Relaxed structures: TaGeSi

Films of TaGeSi with (0001) faces were cut to different thicknesses. Each has the bulk's composition, and bare surfaces. The in-plane lattice was held at the bulk's, and all atoms relaxed.

The (0001) surface of TaGeSi (P3212), 13.3 Å film, relaxed in PBEsol (VASP):
18
Lattice="4.8532 0 0 -2.4266 4.203 0 0 0 24.0743" pbc="T T F"
Ge 3.543 0.817 6.271
Si -1.226 3.466 6.412
Ta 1.131 2.175 6.59
Ge 1.189 0.684 8.664
Ta -1.16 2.126 8.729
Si 1.272 3.591 8.664
Si 0.012 1.353 10.921
Ge 2.411 2.827 10.913
Ta -0.003 4.168 10.923
Ge 3.654 0.675 13.161
Ta 1.182 2.116 13.151
Si -1.249 3.537 13.153
Ta -1.166 2.135 15.345
Ge 1.187 0.688 15.411
Si 1.32 3.509 15.41
Ta 0.023 4.095 17.485
Si -0.038 1.408 17.662
Ge 2.479 2.66 17.804
